Trigonal GaVCSi from first principles

This crystal was modelled from GaVCGe (P3m1; itself made from SiC by substitution) by replacing Ge by Si.

Method
PBE: plane-wave DFT (GPAW), gave the structure
PET-OMat-S: machine-learned potential, relaxed for itself

Computing times, on virtual CPUs of a shared server
Method | k-points | One run
PBE (GPAW) | 13×13×5 | 52 s on 4 CPUs
revTPSS (VASP) | 13×13×5 | not given
PET-OMat-S | n/a | 1.4 s on 1 CPU
One run is the wall time to compute the 4-atom cell from scratch, at fixed geometry with those k-points, plus any analysis of its bands, orbitals and charges, which differs between methods.

A machine-learned potential finds that this structure, once disturbed, distorts and gains at least 301 meV per atom. The density of states is a broadened average over interpolated bands, and can be 20% or more from the value at the Fermi level itself. The formation energy's elemental references include diamond-cubic C. The Fermi velocity is from interpolated bands, which at times puts it 10 to 20% too low. The spins were started parallel, and another order may lie lower.

Structure
data_GaVCSi
_symmetry_space_group_name_H-M 'P3m1'
_symmetry_Int_Tables_number 156
_cell_length_a 3.222
_cell_length_b 3.222
_cell_length_c 6.849
_cell_angle_alpha 90
_cell_angle_beta 90
_cell_angle_gamma 120
loop_
_atom_site_label
_atom_site_fract_x
_atom_site_fract_y
_atom_site_fract_z
C1 0.3333 0.6667 0.8569
V1 0.3333 0.6667 0.5928
Ga1 0.6667 0.3333 0.968
Si1 0.6667 0.3333 0.3324

Stability
At 0 K, PET-OMat-S finds it unstable, with imaginary vibration in a supercell of 16 atoms (down to 113i cm⁻¹). In PBE it is unstable against its elements.

Properties
Formation energy (eV/atom): PBE gives 0.576, PET-OMat-S gives 0.514
Spin moment per atom (μB): PBE gives 0.12
Volume per atom (Å³): PBE gives 15.39, PET-OMat-S gives 15.07
Bulk modulus (GPa): PET-OMat-S gives 105
Density of states at E_F (states/eV per atom): PBE gives 0.62
Mean Fermi velocity (10⁵ m/s): PBE gives 2.7

It has no band gap in PBE, and the states at the Fermi level are mainly V d.